Computed properties of Zr4MoIr3 (I4/mmm)

The starting structure is a calculated one from the Alexandria database (agm006078333).

How was it computed?
Our DFT code relaxed the cell in r2SCAN, with our DFT code's soft PAW datasets, plane waves to 500 eV, Gaussian smearing of 0.1 eV. That geometry also served for the hybrid HSE06 (our DFT code). A copy was also relaxed with PBEsol (our DFT code) and the machine-learned potential PET-OMat-S.

Computing times, on virtual CPUs of a shared AMD EPYC server
Method | k-points | One run
r2SCAN (our DFT code) | 9×9×9 | 68 s on 1 CPU
r2SCAN (GPAW) | 9×9×9 | not given
PBEsol (our DFT code) | 9×9×9 | 41 s on 1 CPU
MVS (VASP) | 9×9×9 | not given
r2SCAN+SOC (our DFT code) | 9×9×9 | 6.6 min on 6 CPUs
HSE06 (our DFT code) | 7×7×7 | 65 s on 8 CPUs
PET-OMat-S | n/a | under 1 s on 1 CPU
PBEsol+DMFT (w2dynamics) | 8×8×8 | not given
One run is the wall time to compute the 8-atom cell from scratch, at fixed geometry with those k-points, plus any analysis of its bands, orbitals and charges, which differs between methods. DMFT's k-points and times are for primitive cells, which can have fewer atoms, and one run covers its bands and all the iterations of its loop.

HSE06 tends to make a metal's bands too wide and its moments too large, so a GGA is often nearer to measurement. The density of states is a broadened average over interpolated bands, and can be 20% or more from the value at the Fermi level itself.

Where are the atoms?
The crystal is tetragonal (I4/mmm). Its primitive cell in POSCAR format:
Zr4MoIr3
1.0
-4.6962 0 0
0 4.6962 0
2.3481 -2.3481 -6.4787
Zr Mo Ir
4 1 3
Direct
0.8747 0.3747 0.7494
0.1253 0.6253 0.2506
0.3747 0.8747 0.7494
0.6253 0.1253 0.2506
0 0 0
0.5 0.5 0
0.75 0.75 0.5
0.25 0.25 0.5

What is known of its stability?
At 0 K, PBEsol finds no imaginary vibration at the zone centre.

What does the calculation predict?
Property | Method and value
Formation energy (eV/atom) | r2SCAN gives −0.773, PBEsol gives −0.692, PET-OMat-S gives −0.717
Volume per atom (Å³) | r2SCAN gives 17.86, PBEsol gives 17.42, PET-OMat-S gives 18.03
Bulk modulus (GPa) | PBEsol gives 204, PET-OMat-S gives 183
Density of states at E_F (states/eV per atom) | r2SCAN gives 0.41, HSE06 gives 0.30, PBEsol gives 0.44
Shear modulus (GPa) | PBEsol gives 77, PET-OMat-S gives 57
Debye temperature from elasticity (K) | PBEsol gives 321, PET-OMat-S gives 280

It has no band gap in r2SCAN, and the states at the Fermi level are mainly Zr d and Ir d. It has none in HSE06 either. Dynamical mean-field theory (PBEsol+DMFT in w2dynamics; U = 3.2 eV and J = 0.53 eV on Mo d) describes the paramagnet at 600 K. Such results depend on U and J. The paramagnet is a Fermi liquid. It has a mass enhancement of 1.0 and no large unscreened d moment.